Relaxed structures: PtPd2Te6

The outermost plane of Te on both faces of a (11-20) film of PtPd2Te6 was replaced by S or Se. The film has 27 atoms in its cell. They relaxed, at the in-plane lattice that an earlier step gave it.

A (11-20) film of PtPd2Te6, about 10 Å thick ({10-10} on the underlying hexagonal axes), relaxed in PBEsol:
27
Lattice="6.5086 -0.0001 0 -1.0215 9.5042 0 0 0 22.3451" pbc="T T F"
Te 2.865 2.315 6.649
Te 0.388 5.461 6.636
Te 4.375 8.64 6.65
Pd 5.181 1.564 7.694
Pt 2.697 4.733 7.695
Pd 0.18 7.881 7.698
Te 5.106 4.067 8.502
Te 2.603 7.234 8.508
Te 1.074 0.875 8.552
Te 4.155 0.714 10.194
Te 1.662 3.887 10.178
Te 5.631 7.046 10.197
Pt 0 0 11.173
Pd 4.007 3.165 11.176
Pd 1.48 6.339 11.169
Te -0.144 2.458 12.148
Te 3.825 5.617 12.167
Te 1.332 8.79 12.151
Te 2.884 2.27 13.838
Te 0.381 5.437 13.843
Te 4.413 8.629 13.793
Pd 5.307 1.623 14.647
Pt 2.79 4.771 14.651
Pd 0.306 7.94 14.651
Te 1.113 0.864 15.695
Te 5.099 4.043 15.709
Te 2.622 7.189 15.696

A (11-20) film of PtPd2Te6, about 10 Å thick ({10-10} on the underlying hexagonal axes), relaxed in r2SCAN:
27
Lattice="6.5086 -0.0001 0 -1.0215 9.5042 0 0 0 22.3451" pbc="T T F"
Te 0.283 5.367 6.441
Te 4.259 8.545 6.449
Te 2.751 2.225 6.457
Pd 5.103 1.493 7.49
Pt 2.62 4.666 7.488
Pd 0.103 7.816 7.49
Te 1.02 0.826 8.338
Te 5.04 4.012 8.29
Te 2.544 7.172 8.294
Te 4.142 0.697 10.212
Te 1.639 3.871 10.184
Te 5.603 7.036 10.217
Pt 0 0 11.173
Pd 4.008 3.167 11.174
Pd 1.479 6.337 11.171
Te -0.116 2.469 12.128
Te 1.345 8.807 12.133
Te 3.848 5.633 12.161
Te 4.467 8.679 14.007
Te 2.944 2.332 14.051
Te 0.447 5.492 14.055
Pd 5.384 1.688 14.855
Pt 2.867 4.838 14.857
Pd 0.384 8.011 14.855
Te 1.228 0.959 15.897
Te 5.204 4.137 15.904
Te 2.736 7.279 15.888

A (11-20) film of PtPd2Te6, about 10 Å thick ({10-10} on the underlying hexagonal axes), with S for the outermost Te, relaxed in PBEsol:
27
Lattice="6.5086 -0.0001 0 -1.0215 9.5042 0 0 0 22.0741" pbc="T T F"
S 0.472 5.445 6.92
S 2.909 2.383 6.99
S 4.391 8.629 6.953
Pd 5.119 1.519 7.61
Pt 2.685 4.695 7.592
Pd 0.133 7.81 7.596
Te 5.164 4.074 8.275
Te 2.641 7.252 8.276
Te 1.062 0.849 8.39
Te 4.151 0.724 10.061
Te 1.66 3.884 10.055
Te 5.641 7.045 10.068
Pt 0 0 11.037
Pd 4.012 3.17 11.026
Pd 1.475 6.334 11.048
Te -0.154 2.459 12.007
Te 3.827 5.62 12.019
Te 1.336 8.78 12.013
Te 4.425 8.655 13.684
Te 2.846 2.253 13.798
Te 0.323 5.431 13.799
Pd 5.354 1.694 14.478
Pt 2.802 4.809 14.482
Pd 0.368 7.985 14.464
S 1.096 0.875 15.121
S 2.578 7.121 15.084
S 5.015 4.06 15.154

A (11-20) film of PtPd2Te6, about 10 Å thick ({10-10} on the underlying hexagonal axes), with S for the outermost Te, relaxed in r2SCAN:
27
Lattice="6.5086 -0.0001 0 -1.0215 9.5042 0 0 0 22.0741" pbc="T T F"
S 2.753 2.268 6.695
S 0.341 5.35 6.683
S 4.283 8.539 6.675
Pd 5.074 1.465 7.299
Pt 2.607 4.639 7.296
Pd 0.095 7.791 7.286
Te 1.057 0.864 7.986
Te 5.083 4.021 7.981
Te 2.59 7.191 7.964
Te 4.131 0.684 10.093
Te 1.616 3.852 10.086
Te 5.596 7.033 10.086
Pt 0 0 11.037
Pd 4.011 3.168 11.033
Pd 1.476 6.336 11.041
Te -0.109 2.471 11.988
Te 3.871 5.652 11.988
Te 1.356 8.82 11.982
Te 2.897 2.313 14.111
Te 0.404 5.483 14.093
Te 4.43 8.64 14.088
Pd 5.392 1.713 14.788
Pt 2.88 4.865 14.778
Pd 0.413 8.04 14.775
S 1.204 0.965 15.399
S 5.146 4.154 15.391
S 2.734 7.236 15.379

A (11-20) film of PtPd2Te6, about 10 Å thick ({10-10} on the underlying hexagonal axes), with Se for the outermost Te, relaxed in PBEsol:
27
Lattice="6.5086 -0.0001 0 -1.0215 9.5042 0 0 0 22.0741" pbc="T T F"
Se 0.439 5.466 6.736
Se 2.894 2.358 6.766
Se 4.403 8.652 6.758
Pd 5.166 1.554 7.594
Pt 2.702 4.728 7.593
Pd 0.173 7.861 7.594
Te 5.14 4.08 8.326
Te 2.632 7.251 8.329
Te 1.084 0.881 8.39
Te 1.663 3.887 10.05
Te 4.155 0.718 10.061
Te 5.635 7.049 10.063
Pt 0 0 11.037
Pd 4.008 3.165 11.038
Pd 1.479 6.339 11.036
Te -0.148 2.456 12.011
Te 3.825 5.617 12.024
Te 1.332 8.786 12.013
Te 2.856 2.253 13.745
Te 0.347 5.424 13.748
Te 4.403 8.623 13.685
Pd 5.314 1.643 14.48
Pt 2.785 4.776 14.481
Pd 0.322 7.95 14.48
Se 1.085 0.852 15.316
Se 5.048 4.038 15.338
Se 2.593 7.146 15.309

A (11-20) film of PtPd2Te6, about 10 Å thick ({10-10} on the underlying hexagonal axes), with Se for the outermost Te, relaxed in r2SCAN:
27
Lattice="6.5086 -0.0001 0 -1.0215 9.5042 0 0 0 22.0741" pbc="T T F"
Se 2.75 2.252 6.535
Se 0.312 5.362 6.521
Se 4.271 8.548 6.521
Pt 2.622 4.663 7.349
Pd 0.104 7.811 7.344
Pd 5.091 1.487 7.352
Te 1.043 0.852 8.099
Te 5.065 4.025 8.073
Te 2.572 7.19 8.063
Te 4.139 0.693 10.084
Te 1.631 3.864 10.064
Te 5.601 7.035 10.085
Pt 0 0 11.037
Pd 4.01 3.168 11.035
Pd 1.477 6.336 11.039
Te -0.114 2.469 11.989
Te 3.856 5.641 12.01
Te 1.348 8.811 11.99
Te 2.915 2.314 14.011
Te 0.422 5.479 14.001
Te 4.444 8.653 13.976
Pd 5.383 1.693 14.73
Pt 2.865 4.841 14.725
Pd 0.396 8.017 14.722
Se 2.737 7.252 15.539
Se 1.216 0.957 15.553
Se 5.175 4.143 15.553
